Relaxed structures: TaNi2Al

Biaxial strain was applied to TaNi2Al in the (001) plane. Positive strain is tensile. The atoms and the rest of the lattice relaxed, so that the only stress is the imposed one.

TaNi2Al (Fm-3m), relaxed in AM05 (VASP):
{"group": "Fm-3m", "cell": {"a": 5.915}, "sites": [["Al", "4b", 0, 0, 0.5], ["Ni", "8c", 0.25, 0.25, 0.25], ["Ta", "4a", 0, 0, 0]]}

TaNi2Al (Fm-3m), -0.5% biaxial strain in the (001) plane, relaxed in r2SCAN (our DFT code):
{"group": "I4/mmm", "cell": {"a": 4.176, "c": 5.981}, "sites": [["Al", "2b", 0, 0, 0.5], ["Ni", "4d", 0, 0.5, 0.25], ["Ta", "2a", 0, 0, 0]]}

TaNi2Al (Fm-3m), -0.5% biaxial strain in the (001) plane, relaxed in PBEsol (our DFT code):
{"group": "I4/mmm", "cell": {"a": 4.165, "c": 5.967}, "sites": [["Al", "2b", 0, 0, 0.5], ["Ni", "4d", 0, 0.5, 0.25], ["Ta", "2a", 0, 0, 0]]}

TaNi2Al (Fm-3m), -0.5% biaxial strain in the (001) plane, relaxed in r2SCAN+rVV10 (VASP):
{"group": "I4/mmm", "cell": {"a": 4.169, "c": 5.971}, "sites": [["Al", "2b", 0, 0, 0.5], ["Ni", "4d", 0, 0.5, 0.25], ["Ta", "2a", 0, 0, 0]]}

TaNi2Al (Fm-3m), -0.5% biaxial strain in the (001) plane, relaxed in HSE06 (our DFT code):
{"group": "I4/mmm", "cell": {"a": 4.174, "c": 5.977}, "sites": [["Al", "2b", 0, 0, 0.5], ["Ni", "4d", 0, 0.5, 0.25], ["Ta", "2a", 0, 0, 0]]}

TaNi2Al (Fm-3m), +0.5% biaxial strain in the (001) plane, relaxed in r2SCAN (our DFT code):
{"group": "I4/mmm", "cell": {"a": 4.218, "c": 5.892}, "sites": [["Al", "2b", 0, 0, 0.5], ["Ni", "4d", 0, 0.5, 0.25], ["Ta", "2a", 0, 0, 0]]}

TaNi2Al (Fm-3m), +0.5% biaxial strain in the (001) plane, relaxed in PBEsol (our DFT code):
{"group": "I4/mmm", "cell": {"a": 4.207, "c": 5.875}, "sites": [["Al", "2b", 0, 0, 0.5], ["Ni", "4d", 0, 0.5, 0.25], ["Ta", "2a", 0, 0, 0]]}

TaNi2Al (Fm-3m), +0.5% biaxial strain in the (001) plane, relaxed in r2SCAN+rVV10 (VASP):
{"group": "I4/mmm", "cell": {"a": 4.211, "c": 5.882}, "sites": [["Al", "2b", 0, 0, 0.5], ["Ni", "4d", 0, 0.5, 0.25], ["Ta", "2a", 0, 0, 0]]}

TaNi2Al (Fm-3m), +0.5% biaxial strain in the (001) plane, relaxed in HSE06 (our DFT code):
{"group": "I4/mmm", "cell": {"a": 4.216, "c": 5.89}, "sites": [["Al", "2b", 0, 0, 0.5], ["Ni", "4d", 0, 0.5, 0.25], ["Ta", "2a", 0, 0, 0]]}

TaNi2Al (Fm-3m), +1% biaxial strain in the (001) plane, relaxed in r2SCAN (our DFT code):
{"group": "I4/mmm", "cell": {"a": 4.239, "c": 5.851}, "sites": [["Al", "2b", 0, 0, 0.5], ["Ni", "4d", 0, 0.5, 0.25], ["Ta", "2a", 0, 0, 0]]}

TaNi2Al (Fm-3m), +1% biaxial strain in the (001) plane, relaxed in PBEsol (our DFT code):
{"group": "I4/mmm", "cell": {"a": 4.228, "c": 5.833}, "sites": [["Al", "2b", 0, 0, 0.5], ["Ni", "4d", 0, 0.5, 0.25], ["Ta", "2a", 0, 0, 0]]}

TaNi2Al (Fm-3m), +1% biaxial strain in the (001) plane, relaxed in AM05 (VASP):
{"group": "I4/mmm", "cell": {"a": 4.224, "c": 5.83}, "sites": [["Al", "2b", 0, 0, 0.5], ["Ni", "4d", 0, 0.5, 0.25], ["Ta", "2a", 0, 0, 0]]}

TaNi2Al (Fm-3m), +1% biaxial strain in the (001) plane, relaxed in r2SCAN+rVV10 (VASP):
{"group": "I4/mmm", "cell": {"a": 4.232, "c": 5.843}, "sites": [["Al", "2b", 0, 0, 0.5], ["Ni", "4d", 0, 0.5, 0.25], ["Ta", "2a", 0, 0, 0]]}

TaNi2Al (Fm-3m), +1% biaxial strain in the (001) plane, relaxed in HSE06 (our DFT code):
{"group": "I4/mmm", "cell": {"a": 4.237, "c": 5.85}, "sites": [["Al", "2b", 0, 0, 0.5], ["Ni", "4d", 0, 0.5, 0.25], ["Ta", "2a", 0, 0, 0]]}

TaNi2Al (Fm-3m), +1% biaxial strain in the (001) plane, relaxed in WC (SIESTA):
{"group": "I4/mmm", "cell": {"a": 4.235, "c": 5.846}, "sites": [["Al", "2b", 0, 0, 0.5], ["Ni", "4d", 0, 0.5, 0.25], ["Ta", "2a", 0, 0, 0]]}

TaNi2Al (Fm-3m), +1% biaxial strain in the (001) plane, other dimensions held, relaxed in r2SCAN (our DFT code):
{"group": "I4/mmm", "cell": {"a": 4.239, "c": 5.935}, "sites": [["Al", "2b", 0, 0, 0.5], ["Ni", "4d", 0, 0.5, 0.25], ["Ta", "2a", 0, 0, 0]]}

TaNi2Al (Fm-3m), +1% biaxial strain in the (001) plane, other dimensions held, relaxed in PBEsol (our DFT code):
{"group": "I4/mmm", "cell": {"a": 4.228, "c": 5.92}, "sites": [["Al", "2b", 0, 0, 0.5], ["Ni", "4d", 0, 0.5, 0.25], ["Ta", "2a", 0, 0, 0]]}

TaNi2Al (Fm-3m), +1% biaxial strain in the (001) plane, other dimensions held, relaxed in r2SCAN+rVV10 (VASP):
{"group": "I4/mmm", "cell": {"a": 4.232, "c": 5.926}, "sites": [["Al", "2b", 0, 0, 0.5], ["Ni", "4d", 0, 0.5, 0.25], ["Ta", "2a", 0, 0, 0]]}

TaNi2Al (Fm-3m), +1% biaxial strain in the (001) plane, other dimensions held, relaxed in HSE06 (our DFT code):
{"group": "I4/mmm", "cell": {"a": 4.237, "c": 5.933}, "sites": [["Al", "2b", 0, 0, 0.5], ["Ni", "4d", 0, 0.5, 0.25], ["Ta", "2a", 0, 0, 0]]}
